Relaxed structures: GeSi5

In GeSi5, every Ge atom was replaced by C or Sn. Each began in the structure of GeSi5, and the atoms and the lattice relaxed within its symmetry.

GeSi5 (P-3m1), relaxed in WC (GPAW):
{"group": "P-3m1", "cell": {"a": 3.871, "c": 18.974}, "sites": [["Ge", "2d", "1/3", "2/3", 0.9764], ["Si", "2c", 0, 0, 0.1906], ["Si", "2c", 0, 0, 0.3148], ["Si", "2d", "1/3", "2/3", 0.3555], ["Si", "2d", "1/3", "2/3", 0.4797], ["Si", "2d", "1/3", "2/3", 0.8499]]}

GeSi5 (P-3m1), relaxed in LAK (VASP):
{"group": "P-3m1", "cell": {"a": 3.895, "c": 19.093}, "sites": [["Ge", "2d", "1/3", "2/3", 0.9762], ["Si", "2c", 0, 0, 0.1912], ["Si", "2c", 0, 0, 0.3152], ["Si", "2d", "1/3", "2/3", 0.3559], ["Si", "2d", "1/3", "2/3", 0.4797], ["Si", "2d", "1/3", "2/3", 0.8493]]}

SnSi5 (P-3m1), unstable to distortion according to a learned potential, relaxed in WC (GPAW):
{"group": "P-3m1", "cell": {"a": 3.89, "c": 19.983}, "sites": [["Si", "2c", 0, 0, 0.2073], ["Si", "2c", 0, 0, 0.3253], ["Si", "2d", "1/3", "2/3", 0.3632], ["Si", "2d", "1/3", "2/3", 0.4811], ["Si", "2d", "1/3", "2/3", 0.8298], ["Sn", "2d", "1/3", "2/3", 0.9596]]}

SnSi5 (P-3m1), unstable to distortion according to a learned potential, relaxed in LAK (VASP):
{"group": "P-3m1", "cell": {"a": 3.959, "c": 19.933}, "sites": [["Si", "2c", 0, 0, 0.2059], ["Si", "2c", 0, 0, 0.3248], ["Si", "2d", "1/3", "2/3", 0.3624], ["Si", "2d", "1/3", "2/3", 0.4812], ["Si", "2d", "1/3", "2/3", 0.8312], ["Sn", "2d", "1/3", "2/3", 0.9625]]}
